Orthorhombic Ho3CoSi2 from first principles

The starting structure is that of Ho3NiGe2 (Pnma), with Ni replaced by Co, and Ge replaced by Si.

VASP relaxed the atoms and the lattice in PBE, with PBE PAW potentials (Si, Co, Ho_3), a 520 eV cutoff, Gaussian smearing of 0.1 eV and 3×7×3 k-points along the computed cell's own vectors. The spins are collinear and spin–orbit coupling is left out, so no moment has an orbital part. An atom's moment is the part within a sphere round it, so the atoms' moments needn't add up to the cell's.

Computing times, on virtual CPUs of a shared server
Method | k-points | Work | Runs | Total CPU time
PBE (VASP) | 3×7×3 | 1 cell of 24 atoms, relaxed | 4 | 5.5 h
A total includes any relaxation, mostly from another method's geometry, and further runs for band edges, spin states, other properties or references, whose cells and meshes can differ.

The 4f electrons of Ho are frozen in the core, as in Ho³⁺, so no computed moment includes theirs. By Hund's rules the free ion has 10 μB, from spin and orbit together, and a crystal's field can lower that. The PBE formation energy is against the pure elements, each relaxed by the same method, and has no fitted corrections. In a test on known compounds, such values lay typically 0.05 eV per atom from measured enthalpies, and over 0.18 in one case of ten. It doesn't show whether the crystal is stable against other compounds.

Net spin moment of the 24-atom cell, without the 4f electrons of Ho: PBE gives 0.01 μB
Formation energy: PBE gives −0.685 eV/atom
Volume: PBE gives 21.21 Å³ per atom

In PBE the state given has no atom with a moment of 0.1 μB or more, and no gap or one of under 0.1 eV. Its spins started with sizes of 2.5 μB on Co. The crystal was first relaxed from a start with parallel spins, and two other patterns of signs were then tried at that geometry. Both ended with much the same moments as the first. An order that wasn't tried may lie lower. The relaxation kept the symmetry of the atoms and their starting spins. Any distortions of under 0.02 Å were then averaged out.

The crystal is orthorhombic (Pnma). Its 24-atom cell in POSCAR format:
Ho3CoSi2
1.0
11.3095 0 0
0 4.0748 0
0 0 11.0463
Si Co Ho
8 4 12
Direct
0.9759 0.25 0.8158
0.4759 0.25 0.6842
0.0241 0.75 0.1842
0.5241 0.75 0.3158
0.8024 0.25 0.4933
0.3024 0.25 0.0067
0.1976 0.75 0.5067
0.6976 0.75 0.9933
0.6302 0.25 0.3645
0.1302 0.25 0.1355
0.3698 0.75 0.6355
0.8698 0.75 0.8645
0.8816 0.25 0.0575
0.3816 0.25 0.4425
0.1184 0.75 0.9425
0.6184 0.75 0.5575
0.5571 0.25 0.1261
0.0571 0.25 0.3739
0.4429 0.75 0.8739
0.9429 0.75 0.6261
0.7188 0.25 0.7988
0.2188 0.25 0.7012
0.2812 0.75 0.2012
0.7812 0.75 0.2988

Spin moments in μB, without the 4f electrons of Ho, in the same order of atoms:
PBE: 0.00 0.00 0.00 0.00 0.00 0.00 0.00 0.00 0.00 0.00 0.00 0.00 0.00 0.00 0.00 0.00 0.00 0.00 0.00 0.00 0.00 0.00 0.00 0.00